Relaxed structures: Ca2MgNSb

In Ca2MgNSb, every Sb atom was replaced by P, As or Bi. Each began in the structure of Ca2MgNSb, and the atoms and the lattice relaxed within its symmetry.

Ca2MgNSb (P4/mmm), relaxed in r2SCAN (our DFT code):
{"group": "P4/mmm", "cell": {"a": 4.897, "c": 4.311}, "sites": [["Ca", "2e", 0, 0.5, 0.5], ["Mg", "1a", 0, 0, 0], ["N", "1b", 0, 0, 0.5], ["Sb", "1c", 0.5, 0.5, 0]]}

Ca2MgNSb (P4/mmm), relaxed in PBEsol (our DFT code):
{"group": "P4/mmm", "cell": {"a": 4.848, "c": 4.298}, "sites": [["Ca", "2e", 0, 0.5, 0.5], ["Mg", "1a", 0, 0, 0], ["N", "1b", 0, 0, 0.5], ["Sb", "1c", 0.5, 0.5, 0]]}

Ca2MgNSb (P4/mmm), relaxed in optPBE-vdW (VASP):
{"group": "P4/mmm", "cell": {"a": 4.929, "c": 4.328}, "sites": [["Ca", "2e", 0, 0.5, 0.5], ["Mg", "1a", 0, 0, 0], ["N", "1b", 0, 0, 0.5], ["Sb", "1c", 0.5, 0.5, 0]]}

Ca2MgNSb (P4/mmm), relaxed in WC (GPAW):
{"group": "P4/mmm", "cell": {"a": 4.86, "c": 4.302}, "sites": [["Ca", "2e", 0, 0.5, 0.5], ["Mg", "1a", 0, 0, 0], ["N", "1b", 0, 0, 0.5], ["Sb", "1c", 0.5, 0.5, 0]]}

Ca2MgNSb (P4/mmm), relaxed in HSE06 (VASP):
{"group": "P4/mmm", "cell": {"a": 4.905, "c": 4.307}, "sites": [["Ca", "2e", 0, 0.5, 0.5], ["Mg", "1a", 0, 0, 0], ["N", "1b", 0, 0, 0.5], ["Sb", "1c", 0.5, 0.5, 0]]}

Ca2MgNSb (P4/mmm), relaxed in r2SCAN0+SOC (our DFT code):
{"group": "P4/mmm", "cell": {"a": 4.875, "c": 4.321}, "sites": [["Ca", "2e", 0, 0.5, 0.5], ["Mg", "1a", 0, 0, 0], ["N", "1b", 0, 0, 0.5], ["Sb", "1c", 0.5, 0.5, 0]]}

Ca2MgNSb (P4/mmm), relaxed in LDA (SIESTA):
{"group": "P4/mmm", "cell": {"a": 4.79, "c": 4.284}, "sites": [["Ca", "2e", 0, 0.5, 0.5], ["Mg", "1a", 0, 0, 0], ["N", "1b", 0, 0, 0.5], ["Sb", "1c", 0.5, 0.5, 0]]}

Ca2MgNP (P4/mmm), unstable to distortion according to a learned potential, relaxed in r2SCAN (our DFT code):
{"group": "P4/mmm", "cell": {"a": 4.75, "c": 4.127}, "sites": [["Ca", "2e", 0, 0.5, 0.5], ["Mg", "1a", 0, 0, 0], ["N", "1b", 0, 0, 0.5], ["P", "1c", 0.5, 0.5, 0]]}

Ca2MgNP (P4/mmm), unstable to distortion according to a learned potential, relaxed in PBEsol (our DFT code):
{"group": "P4/mmm", "cell": {"a": 4.713, "c": 4.115}, "sites": [["Ca", "2e", 0, 0.5, 0.5], ["Mg", "1a", 0, 0, 0], ["N", "1b", 0, 0, 0.5], ["P", "1c", 0.5, 0.5, 0]]}

Ca2MgNP (P4/mmm), unstable to distortion according to a learned potential, relaxed in optPBE-vdW (VASP):
{"group": "P4/mmm", "cell": {"a": 4.784, "c": 4.14}, "sites": [["Ca", "2e", 0, 0.5, 0.5], ["Mg", "1a", 0, 0, 0], ["N", "1b", 0, 0, 0.5], ["P", "1c", 0.5, 0.5, 0]]}

Ca2MgNP (P4/mmm), unstable to distortion according to a learned potential, relaxed in WC (GPAW):
{"group": "P4/mmm", "cell": {"a": 4.725, "c": 4.12}, "sites": [["Ca", "2e", 0, 0.5, 0.5], ["Mg", "1a", 0, 0, 0], ["N", "1b", 0, 0, 0.5], ["P", "1c", 0.5, 0.5, 0]]}

Ca2MgNP (P4/mmm), unstable to distortion according to a learned potential, relaxed in HSE06 (VASP):
{"group": "P4/mmm", "cell": {"a": 4.755, "c": 4.121}, "sites": [["Ca", "2e", 0, 0.5, 0.5], ["Mg", "1a", 0, 0, 0], ["N", "1b", 0, 0, 0.5], ["P", "1c", 0.5, 0.5, 0]]}

Ca2MgNP (P4/mmm), unstable to distortion according to a learned potential, relaxed in r2SCAN0+SOC (our DFT code):
{"group": "P4/mmm", "cell": {"a": 4.74, "c": 4.114}, "sites": [["Ca", "2e", 0, 0.5, 0.5], ["Mg", "1a", 0, 0, 0], ["N", "1b", 0, 0, 0.5], ["P", "1c", 0.5, 0.5, 0]]}

Ca2MgNP (P4/mmm), unstable to distortion according to a learned potential, relaxed in LDA (SIESTA):
{"group": "P4/mmm", "cell": {"a": 4.667, "c": 4.103}, "sites": [["Ca", "2e", 0, 0.5, 0.5], ["Mg", "1a", 0, 0, 0], ["N", "1b", 0, 0, 0.5], ["P", "1c", 0.5, 0.5, 0]]}

Ca2MgNAs (P4/mmm), unstable to distortion according to a learned potential, relaxed in optPBE-vdW (VASP):
{"group": "P4/mmm", "cell": {"a": 4.829, "c": 4.193}, "sites": [["As", "1c", 0.5, 0.5, 0], ["Ca", "2e", 0, 0.5, 0.5], ["Mg", "1a", 0, 0, 0], ["N", "1b", 0, 0, 0.5]]}

Ca2MgNAs (P4/mmm), unstable to distortion according to a learned potential, relaxed in WC (GPAW):
{"group": "P4/mmm", "cell": {"a": 4.766, "c": 4.17}, "sites": [["As", "1c", 0.5, 0.5, 0], ["Ca", "2e", 0, 0.5, 0.5], ["Mg", "1a", 0, 0, 0], ["N", "1b", 0, 0, 0.5]]}

Ca2MgNAs (P4/mmm), unstable to distortion according to a learned potential, relaxed in r2SCAN0+SOC (our DFT code):
{"group": "P4/mmm", "cell": {"a": 4.771, "c": 4.175}, "sites": [["As", "1c", 0.5, 0.5, 0], ["Ca", "2e", 0, 0.5, 0.5], ["Mg", "1a", 0, 0, 0], ["N", "1b", 0, 0, 0.5]]}

Ca2MgNAs (P4/mmm), unstable to distortion according to a learned potential, relaxed in LDA (SIESTA):
{"group": "P4/mmm", "cell": {"a": 4.702, "c": 4.152}, "sites": [["As", "1c", 0.5, 0.5, 0], ["Ca", "2e", 0, 0.5, 0.5], ["Mg", "1a", 0, 0, 0], ["N", "1b", 0, 0, 0.5]]}

Ca2MgNBi (P4/mmm), relaxed in PBEsol (our DFT code):
{"group": "P4/mmm", "cell": {"a": 4.888, "c": 4.351}, "sites": [["Bi", "1c", 0.5, 0.5, 0], ["Ca", "2e", 0, 0.5, 0.5], ["Mg", "1a", 0, 0, 0], ["N", "1b", 0, 0, 0.5]]}

Ca2MgNBi (P4/mmm), relaxed in optPBE-vdW (VASP):
{"group": "P4/mmm", "cell": {"a": 4.967, "c": 4.377}, "sites": [["Bi", "1c", 0.5, 0.5, 0], ["Ca", "2e", 0, 0.5, 0.5], ["Mg", "1a", 0, 0, 0], ["N", "1b", 0, 0, 0.5]]}

Ca2MgNBi (P4/mmm), relaxed in WC (GPAW):
{"group": "P4/mmm", "cell": {"a": 4.901, "c": 4.355}, "sites": [["Bi", "1c", 0.5, 0.5, 0], ["Ca", "2e", 0, 0.5, 0.5], ["Mg", "1a", 0, 0, 0], ["N", "1b", 0, 0, 0.5]]}

Ca2MgNBi (P4/mmm), relaxed in HSE06 (VASP):
{"group": "P4/mmm", "cell": {"a": 4.941, "c": 4.358}, "sites": [["Bi", "1c", 0.5, 0.5, 0], ["Ca", "2e", 0, 0.5, 0.5], ["Mg", "1a", 0, 0, 0], ["N", "1b", 0, 0, 0.5]]}

Ca2MgNBi (P4/mmm), relaxed in r2SCAN0+SOC (our DFT code):
{"group": "P4/mmm", "cell": {"a": 4.919, "c": 4.344}, "sites": [["Bi", "1c", 0.5, 0.5, 0], ["Ca", "2e", 0, 0.5, 0.5], ["Mg", "1a", 0, 0, 0], ["N", "1b", 0, 0, 0.5]]}

Ca2MgNBi (P4/mmm), relaxed in LDA (SIESTA):
{"group": "P4/mmm", "cell": {"a": 4.826, "c": 4.334}, "sites": [["Bi", "1c", 0.5, 0.5, 0], ["Ca", "2e", 0, 0.5, 0.5], ["Mg", "1a", 0, 0, 0], ["N", "1b", 0, 0, 0.5]]}

Ca2MgNBi (P4/mmm), held on the lattice of Ca2MgNSb, relaxed in r2SCAN (our DFT code):
{"group": "P4/mmm", "cell": {"a": 4.897, "c": 4.311}, "sites": [["Bi", "1c", 0.5, 0.5, 0], ["Ca", "2e", 0, 0.5, 0.5], ["Mg", "1a", 0, 0, 0], ["N", "1b", 0, 0, 0.5]]}

Ca2MgNBi (P4/mmm), held on the lattice of Ca2MgNSb, relaxed in PBEsol (our DFT code):
{"group": "P4/mmm", "cell": {"a": 4.848, "c": 4.299}, "sites": [["Bi", "1c", 0.5, 0.5, 0], ["Ca", "2e", 0, 0.5, 0.5], ["Mg", "1a", 0, 0, 0], ["N", "1b", 0, 0, 0.5]]}

Ca2MgNBi (P4/mmm), held on the lattice of Ca2MgNSb, relaxed in optPBE-vdW (VASP):
{"group": "P4/mmm", "cell": {"a": 4.929, "c": 4.328}, "sites": [["Bi", "1c", 0.5, 0.5, 0], ["Ca", "2e", 0, 0.5, 0.5], ["Mg", "1a", 0, 0, 0], ["N", "1b", 0, 0, 0.5]]}

Ca2MgNBi (P4/mmm), held on the lattice of Ca2MgNSb, relaxed in WC (GPAW):
{"group": "P4/mmm", "cell": {"a": 4.86, "c": 4.302}, "sites": [["Bi", "1c", 0.5, 0.5, 0], ["Ca", "2e", 0, 0.5, 0.5], ["Mg", "1a", 0, 0, 0], ["N", "1b", 0, 0, 0.5]]}

Ca2MgNBi (P4/mmm), held on the lattice of Ca2MgNSb, relaxed in HSE06 (VASP):
{"group": "P4/mmm", "cell": {"a": 4.904, "c": 4.306}, "sites": [["Bi", "1c", 0.5, 0.5, 0], ["Ca", "2e", 0, 0.5, 0.5], ["Mg", "1a", 0, 0, 0], ["N", "1b", 0, 0, 0.5]]}

Ca2MgNBi (P4/mmm), held on the lattice of Ca2MgNSb, relaxed in r2SCAN0+SOC (our DFT code):
{"group": "P4/mmm", "cell": {"a": 4.875, "c": 4.321}, "sites": [["Bi", "1c", 0.5, 0.5, 0], ["Ca", "2e", 0, 0.5, 0.5], ["Mg", "1a", 0, 0, 0], ["N", "1b", 0, 0, 0.5]]}

Ca2MgNBi (P4/mmm), held on the lattice of Ca2MgNSb, relaxed in LDA (SIESTA):
{"group": "P4/mmm", "cell": {"a": 4.79, "c": 4.284}, "sites": [["Bi", "1c", 0.5, 0.5, 0], ["Ca", "2e", 0, 0.5, 0.5], ["Mg", "1a", 0, 0, 0], ["N", "1b", 0, 0, 0.5]]}
